Relaxed structures: BaSrTi2O6

The amount of N in BaSrTi2O6 was varied, by putting it in place of one O atom (site 4 of 4) in cells of 20 and 10 atoms. In each cell the atoms and the lattice relaxed.

N substituting for O (site 4 of 4) in BaSrTi2O6 (Amm2), 8.33% N, spin-polarized, relaxed in PBEsol (VASP):
{"group": "Imm2", "cell": {"a": 7.82, "b": 7.91, "c": 8.077}, "sites": [["Ba", "4c", 0.2481, 0, 0.9638], ["N", "2a", 0, 0, 0.7171], ["O", "2a", 0, 0, 0.2223], ["O", "2b", 0, 0.5, 0.2191], ["O", "2b", 0, 0.5, 0.7241], ["O", "4d", 0, 0.2499, 0.4682], ["O", "4d", 0, 0.2607, 0.9757], ["O", "8e", 0.2482, 0.2464, 0.7188], ["Sr", "4c", 0.2498, 0.5, 0.9507], ["Ti", "4d", 0, 0.2503, 0.6993], ["Ti", "4d", 0, 0.2551, 0.2034]]}

N substituting for O (site 4 of 4) in BaSrTi2O6 (Amm2), 16.7% N, spin-polarized, relaxed in PBEsol (VASP):
10
Lattice="3.9417 0 0 0 3.9849 3.9849 0 -3.9849 3.9849" pbc="T T T"
O 0 0 1.787
Sr 1.971 0 3.606
O 0 -1.961 3.736
O 0 1.961 3.736
Ti 0 -1.982 5.623
Ti 0 1.982 5.623
O 1.971 -1.997 5.717
N 0 0 5.695
O 1.971 1.997 5.717
Ba 1.971 0 7.694
